Relaxed structures: Co4Ni

Biaxial strain was applied to Co4Ni in the (100) plane. Positive strain is tensile. Indices refer to the conventional cell of the ordered crystal (Immm). On the cubic axes of the simpler crystal in which Co and Ni aren't told apart, (100) is of the type {110}. The atoms and the rest of the lattice relaxed, so that the only stress is the imposed one.

Co4Ni (Immm), -2% biaxial strain in the (100) plane, spin-polarized, relaxed in PBEsol (VASP):
{"group": "Immm", "cell": {"a": 2.472, "b": 3.415, "c": 11.959}, "sites": [["Co", "4i", 0, 0, 0.1013], ["Co", "4i", 0, 0, 0.3002], ["Ni", "2c", 0, 0, 0.5]]}

Co4Ni (Immm), -1% biaxial strain in the (100) plane, spin-polarized, relaxed in PBEsol (VASP):
{"group": "Immm", "cell": {"a": 2.453, "b": 3.45, "c": 12.081}, "sites": [["Co", "4i", 0, 0, 0.1014], ["Co", "4i", 0, 0, 0.3002], ["Ni", "2c", 0, 0, 0.5]]}

Co4Ni (Immm), +1% biaxial strain in the (100) plane, spin-polarized, relaxed in PBEsol (VASP):
{"group": "Immm", "cell": {"a": 2.421, "b": 3.52, "c": 12.325}, "sites": [["Co", "4i", 0, 0, 0.1015], ["Co", "4i", 0, 0, 0.3003], ["Ni", "2c", 0, 0, 0.5]]}

Co4Ni (Immm), +2% biaxial strain in the (100) plane, spin-polarized, relaxed in PBEsol (VASP):
{"group": "Immm", "cell": {"a": 2.406, "b": 3.554, "c": 12.447}, "sites": [["Co", "4i", 0, 0, 0.1015], ["Co", "4i", 0, 0, 0.3003], ["Ni", "2c", 0, 0, 0.5]]}

Co4Ni (Immm), +2% biaxial strain in the (100) plane, other dimensions held, spin-polarized, relaxed in PBEsol (VASP):
{"group": "Immm", "cell": {"a": 2.436, "b": 3.554, "c": 12.447}, "sites": [["Co", "4i", 0, 0, 0.1016], ["Co", "4i", 0, 0, 0.3003], ["Ni", "2c", 0, 0, 0.5]]}
